ScHfNi4Si2 (Amm2)

ScHfNi4Si2 was derived from ScHfPt4Si2 (Amm2) by replacing Pt by Ni.

Structure relaxed by r2SCAN in a DFT program. Relaxed separately: the hybrid HSE06, PBEsol and the machine-learned potential SevenNet-0.

Computing times, on virtual CPUs of a shared AMD EPYC server
Method | k-points | One run
r2SCAN | 6×11×11 | 2.5 min on 1 CPU
PBEsol | 6×11×11 | 95 s on 1 CPU
r2SCAN+rVV10 | 6×11×11 | 2 min on 1 CPU
HSE06 | 5×9×9 | 1.8 min on 8 CPUs
SevenNet-0 | n/a | under 1 s on 1 CPU
One run is the wall time to compute the 8-atom cell from scratch, at fixed geometry with those k-points, plus any analysis of its bands, orbitals and charges, which differs between methods.

The properties listed below are for a state with no moment on Ni. HSE06 tends to make a metal's bands too wide and its moments too large, so a GGA is often nearer to measurement. The density of states is a broadened average over interpolated bands, and can be 20% or more from the value at the Fermi level itself.

data_ScHfNi4Si2
_symmetry_space_group_name_H-M 'Amm2'
_symmetry_Int_Tables_number 38
_cell_length_a 6.46
_cell_length_b 3.556
_cell_length_c 9.35
_cell_angle_alpha 90
_cell_angle_beta 90
_cell_angle_gamma 90
loop_
_atom_site_label
_atom_site_fract_x
_atom_site_fract_y
_atom_site_fract_z
Si1 0 0 0.2796
Si2 0.5 0 0.8263
Sc1 0 0 0.9962
Hf1 0.5 0 0.1092
Ni1 0.1971 0 0.6955
Ni2 0.3056 0 0.4099

Formation energy (eV/atom): r2SCAN gives −0.739, HSE06 gives −0.751, PBEsol gives −0.786, SevenNet-0 gives −0.738
Volume per atom (Å³): r2SCAN gives 13.42, HSE06 gives 13.44, PBEsol gives 13.25, SevenNet-0 gives 13.81
Bulk modulus (GPa): r2SCAN gives 172, PBEsol gives 175, SevenNet-0 gives 151
Density of states at E_F (states/eV per atom): r2SCAN gives 0.46, HSE06 gives 0.32, PBEsol gives 0.49
Shear modulus (GPa): r2SCAN gives 88, PBEsol gives 87, SevenNet-0 gives 39
Debye temperature from elasticity (K): r2SCAN gives 465, PBEsol gives 461, SevenNet-0 gives 313
Highest phonon at Γ (cm⁻¹): PBEsol gives 433, SevenNet-0 gives 364

It has no band gap in r2SCAN. It has none in HSE06 either.

At 0 K, PBEsol finds no imaginary vibration at the zone centre.